Relaxed structures: MgCd2ZnTe4

A uniaxial stress strained MgCd2ZnTe4 along [001]. Positive strain is tensile. Indices refer to the conventional cell of the ordered crystal (Cm). On the hexagonal axes of the simpler crystal in which Mg and Zn aren't told apart, [001] is of the type <10-10>. The atoms and the rest of the lattice relaxed, so that the only stress is the imposed one.

MgCd2ZnTe4 (Cm), -1% uniaxial strain along [001], relaxed in PBE (VASP):
{"group": "Cm", "cell": {"a": 15.233, "b": 4.601, "c": 7.871, "beta": 100.17}, "sites": [["Cd", "2a", 0.0006, 0.5, 0.5045], ["Cd", "2a", 0.4963, 0.5, 0.9957], ["Mg", "2a", 0.2507, 0.5, 0.2511], ["Te", "2a", 0.0636, 0.5, 0.1867], ["Te", "2a", 0.0721, 0, 0.6908], ["Te", "2a", 0.3059, 0.5, 0.9246], ["Te", "2a", 0.3099, 0, 0.4465], ["Zn", "2a", 0.251, 0, 0.75]]}

MgCd2ZnTe4 (Cm), -0.5% uniaxial strain along [001], relaxed in PBE (VASP):
{"group": "Cm", "cell": {"a": 15.212, "b": 4.592, "c": 7.911, "beta": 100.07}, "sites": [["Cd", "2a", 0.0007, 0.5, 0.504], ["Cd", "2a", 0.4965, 0.5, 0.9954], ["Mg", "2a", 0.2508, 0.5, 0.251], ["Te", "2a", 0.0635, 0.5, 0.187], ["Te", "2a", 0.072, 0, 0.691], ["Te", "2a", 0.3058, 0.5, 0.9248], ["Te", "2a", 0.3097, 0, 0.4469], ["Zn", "2a", 0.251, 0, 0.7499]]}

MgCd2ZnTe4 (Cm), +0.5% uniaxial strain along [001], relaxed in PBE (VASP):
{"group": "Cm", "cell": {"a": 15.169, "b": 4.573, "c": 7.991, "beta": 99.88}, "sites": [["Cd", "2a", 0.0031, 0, 0.0052], ["Cd", "2a", 0.4992, 0, 0.497], ["Mg", "2a", 0.2488, 0, 0.7494], ["Te", "2a", 0.1906, 0.5, 0.5523], ["Te", "2a", 0.1943, 0, 0.0748], ["Te", "2a", 0.4284, 0.5, 0.3087], ["Te", "2a", 0.4367, 0, 0.8124], ["Zn", "2a", 0.2489, 0.5, 0.2502]]}

MgCd2ZnTe4 (Cm), +1% uniaxial strain along [001], relaxed in PBE (VASP):
{"group": "Cm", "cell": {"a": 15.147, "b": 4.564, "c": 8.03, "beta": 99.8}, "sites": [["Cd", "2a", 0.0029, 0, 0.0055], ["Cd", "2a", 0.4991, 0, 0.4974], ["Mg", "2a", 0.2487, 0, 0.7495], ["Te", "2a", 0.1908, 0.5, 0.5519], ["Te", "2a", 0.1944, 0, 0.0745], ["Te", "2a", 0.4285, 0.5, 0.3086], ["Te", "2a", 0.4368, 0, 0.8122], ["Zn", "2a", 0.2488, 0.5, 0.2503]]}

MgCd2ZnTe4 (Cm), +1% uniaxial strain along [001], other dimensions held, relaxed in PBE (VASP):
{"group": "Cm", "cell": {"a": 15.195, "b": 4.582, "c": 8.03, "beta": 100.07}, "sites": [["Cd", "2a", 0.0029, 0, 0.0055], ["Cd", "2a", 0.4991, 0, 0.4974], ["Mg", "2a", 0.2488, 0, 0.7495], ["Te", "2a", 0.1907, 0.5, 0.5519], ["Te", "2a", 0.1943, 0, 0.0745], ["Te", "2a", 0.4285, 0.5, 0.3086], ["Te", "2a", 0.4368, 0, 0.8122], ["Zn", "2a", 0.2489, 0.5, 0.2503]]}
